Relaxed structures: LaHg

In LaHg, one La atom in 16 was replaced by Na, Sc or Hf. All runs used one cell of 32 atoms, in which the atoms and the lattice relaxed.

Na substituting for La in LaHg (Pm-3m), 1 in 16, relaxed in PBE (VASP):
{"group": "Fm-3m", "cell": {"a": 15.625}, "sites": [["Hg", "32f", 0.1238, 0.1238, 0.3762], ["Hg", "32f", 0.125, 0.125, 0.125], ["La", "4b", 0, 0, 0.5], ["La", "8c", 0.25, 0.25, 0.25], ["La", "24d", 0, 0.25, 0.25], ["La", "24e", 0, 0, 0.2442], ["Na", "4a", 0, 0, 0]]}

Sc substituting for La in LaHg (Pm-3m), 1 in 16, relaxed in PBE (VASP):
{"group": "Fm-3m", "cell": {"a": 15.576}, "sites": [["Hg", "32f", 0.1189, 0.1189, 0.1189], ["Hg", "32f", 0.1247, 0.1247, 0.3753], ["La", "4b", 0, 0, 0.5], ["La", "8c", 0.25, 0.25, 0.25], ["La", "24d", 0, 0.25, 0.25], ["La", "24e", 0, 0, 0.2484], ["Sc", "4a", 0, 0, 0]]}

Hf substituting for La in LaHg (Pm-3m), 1 in 16, relaxed in PBE (VASP):
{"group": "Fm-3m", "cell": {"a": 15.553}, "sites": [["Hf", "4a", 0, 0, 0], ["Hg", "32f", 0.116, 0.116, 0.116], ["Hg", "32f", 0.1254, 0.1254, 0.3746], ["La", "4b", 0, 0, 0.5], ["La", "8c", 0.25, 0.25, 0.25], ["La", "24d", 0, 0.25, 0.25], ["La", "24e", 0, 0, 0.2506]]}
